Relaxed structures: V2NiPd5

In V2NiPd5, every Ni atom was replaced by Zn, Rh, Ag or Pt. Each began in the structure of V2NiPd5, and the atoms and the lattice relaxed within its symmetry.

V2NiPd5 (I4/mmm), spin-polarized, relaxed in vdW-DF2 (VASP):
{"group": "I4/mmm", "cell": {"a": 5.633, "c": 7.845}, "sites": [["Ni", "2b", 0, 0, 0.5], ["Pd", "2a", 0, 0, 0], ["Pd", "8f", 0.25, 0.25, 0.25], ["V", "4c", 0, 0.5, 0]]}

V2ZnPd5 (I4/mmm), spin-polarized, relaxed in PBEsol (our DFT code):
{"group": "I4/mmm", "cell": {"a": 5.521, "c": 7.428}, "sites": [["Pd", "2a", 0, 0, 0], ["Pd", "8f", 0.25, 0.25, 0.25], ["V", "4c", 0, 0.5, 0], ["Zn", "2b", 0, 0, 0.5]]}

V2ZnPd5 (I4/mmm), spin-polarized, relaxed in vdW-DF2 (VASP):
{"group": "I4/mmm", "cell": {"a": 5.791, "c": 7.731}, "sites": [["Pd", "2a", 0, 0, 0], ["Pd", "8f", 0.25, 0.25, 0.25], ["V", "4c", 0, 0.5, 0], ["Zn", "2b", 0, 0, 0.5]]}

V2Pd5Rh (I4/mmm), spin-polarized, relaxed in PBEsol (our DFT code):
{"group": "I4/mmm", "cell": {"a": 5.37, "c": 7.744}, "sites": [["Pd", "2a", 0, 0, 0], ["Pd", "8f", 0.25, 0.25, 0.25], ["Rh", "2b", 0, 0, 0.5], ["V", "4c", 0, 0.5, 0]]}

V2Pd5Rh (I4/mmm), spin-polarized, relaxed in vdW-DF2 (VASP):
{"group": "I4/mmm", "cell": {"a": 5.587, "c": 8.146}, "sites": [["Pd", "2a", 0, 0, 0], ["Pd", "8f", 0.25, 0.25, 0.25], ["Rh", "2b", 0, 0, 0.5], ["V", "4c", 0, 0.5, 0]]}

V2AgPd5 (I4/mmm), spin-polarized, not the ground state, relaxed in PBEsol (our DFT code):
{"group": "I4/mmm", "cell": {"a": 5.521, "c": 7.585}, "sites": [["Ag", "2b", 0, 0, 0.5], ["Pd", "2a", 0, 0, 0], ["Pd", "8f", 0.25, 0.25, 0.25], ["V", "4c", 0, 0.5, 0]]}

V2AgPd5 (I4/mmm), spin-polarized, not the ground state, relaxed in vdW-DF2 (VASP):
{"group": "I4/mmm", "cell": {"a": 5.808, "c": 7.891}, "sites": [["Ag", "2b", 0, 0, 0.5], ["Pd", "2a", 0, 0, 0], ["Pd", "8f", 0.25, 0.25, 0.25], ["V", "4c", 0, 0.5, 0]]}

V2Pd5Pt (I4/mmm), spin-polarized, not the ground state, relaxed in PBEsol (our DFT code):
{"group": "I4/mmm", "cell": {"a": 5.417, "c": 7.733}, "sites": [["Pd", "2a", 0, 0, 0], ["Pd", "8f", 0.25, 0.25, 0.25], ["Pt", "2b", 0, 0, 0.5], ["V", "4c", 0, 0.5, 0]]}

V2Pd5Pt (I4/mmm), spin-polarized, not the ground state, relaxed in vdW-DF2 (VASP):
{"group": "I4/mmm", "cell": {"a": 5.644, "c": 8.135}, "sites": [["Pd", "2a", 0, 0, 0], ["Pd", "8f", 0.25, 0.25, 0.25], ["Pt", "2b", 0, 0, 0.5], ["V", "4c", 0, 0.5, 0]]}

V2Pd5Pt (I4/mmm), spin-polarized, not the ground state, relaxed in HSE06 (our DFT code):
{"group": "I4/mmm", "cell": {"a": 5.501, "c": 7.82}, "sites": [["Pd", "2a", 0, 0, 0], ["Pd", "8f", 0.25, 0.25, 0.25], ["Pt", "2b", 0, 0, 0.5], ["V", "4c", 0, 0.5, 0]]}

V2Pd5Pt (I4/mmm), spin-polarized, not the ground state, relaxed in HSE03 (our DFT code):
{"group": "I4/mmm", "cell": {"a": 5.496, "c": 7.838}, "sites": [["Pd", "2a", 0, 0, 0], ["Pd", "8f", 0.25, 0.25, 0.25], ["Pt", "2b", 0, 0, 0.5], ["V", "4c", 0, 0.5, 0]]}

V2AgPd5 (I4/mmm), held on the lattice of V2NiPd5, spin-polarized, relaxed in r2SCAN (our DFT code):
{"group": "I4/mmm", "cell": {"a": 5.453, "c": 7.574}, "sites": [["Ag", "2b", 0, 0, 0.5], ["Pd", "2a", 0, 0, 0], ["Pd", "8f", 0.25, 0.25, 0.25], ["V", "4c", 0, 0.5, 0]]}

V2AgPd5 (I4/mmm), held on the lattice of V2NiPd5, spin-polarized, relaxed in PBEsol (our DFT code):
{"group": "I4/mmm", "cell": {"a": 5.385, "c": 7.532}, "sites": [["Ag", "2b", 0, 0, 0.5], ["Pd", "2a", 0, 0, 0], ["Pd", "8f", 0.25, 0.25, 0.25], ["V", "4c", 0, 0.5, 0]]}

V2AgPd5 (I4/mmm), held on the lattice of V2NiPd5, spin-polarized, relaxed in vdW-DF2 (VASP):
{"group": "I4/mmm", "cell": {"a": 5.634, "c": 7.845}, "sites": [["Ag", "2b", 0, 0, 0.5], ["Pd", "2a", 0, 0, 0], ["Pd", "8f", 0.25, 0.25, 0.25], ["V", "4c", 0, 0.5, 0]]}
